Relaxed structures: TiCl4

Biaxial strain was applied to TiCl4 in the (001) plane. Positive strain is tensile. The atoms and the rest of the lattice relaxed, so that the only stress is the imposed one.

TiCl4 (P2/c), -0.8% biaxial strain in the (001) plane, relaxed in PBE+D3(BJ) (VASP):
{"group": "P2/c", "cell": {"a": 6.06, "b": 7.158, "c": 5.919, "beta": 107.39}, "sites": [["Cl", "4g", 0.251, 0.1409, 0.0275], ["Cl", "4g", 0.2729, 0.3916, 0.5044], ["Ti", "2f", 0.5, 0.3367, 0.25]]}

TiCl4 (P2/c), -1.6% biaxial strain in the (001) plane, relaxed in PBE+D3(BJ) (VASP):
{"group": "P2/c", "cell": {"a": 6.011, "b": 7.1, "c": 5.924, "beta": 106.16}, "sites": [["Cl", "4g", 0.2506, 0.1391, 0.0332], ["Cl", "4g", 0.2728, 0.3906, 0.51], ["Ti", "2f", 0.5, 0.3362, 0.25]]}

TiCl4 (P2/c), -2.4% biaxial strain in the (001) plane, relaxed in PBE+D3(BJ) (VASP):
{"group": "P2/c", "cell": {"a": 5.966, "b": 7.042, "c": 5.931, "beta": 103.28}, "sites": [["Cl", "4g", 0.2511, 0.1373, 0.0471], ["Cl", "4g", 0.2743, 0.3895, 0.5222], ["Ti", "2f", 0.5, 0.3357, 0.25]]}

TiCl4 (P2/c), -2.4% biaxial strain in the (001) plane, other dimensions held, relaxed in PBE+D3(BJ) (VASP):
{"group": "P2/c", "cell": {"a": 5.962, "b": 7.042, "c": 5.898, "beta": 107.49}, "sites": [["Cl", "4g", 0.2479, 0.1367, 0.0251], ["Cl", "4g", 0.2693, 0.3896, 0.5049], ["Ti", "2f", 0.5, 0.3353, 0.25]]}
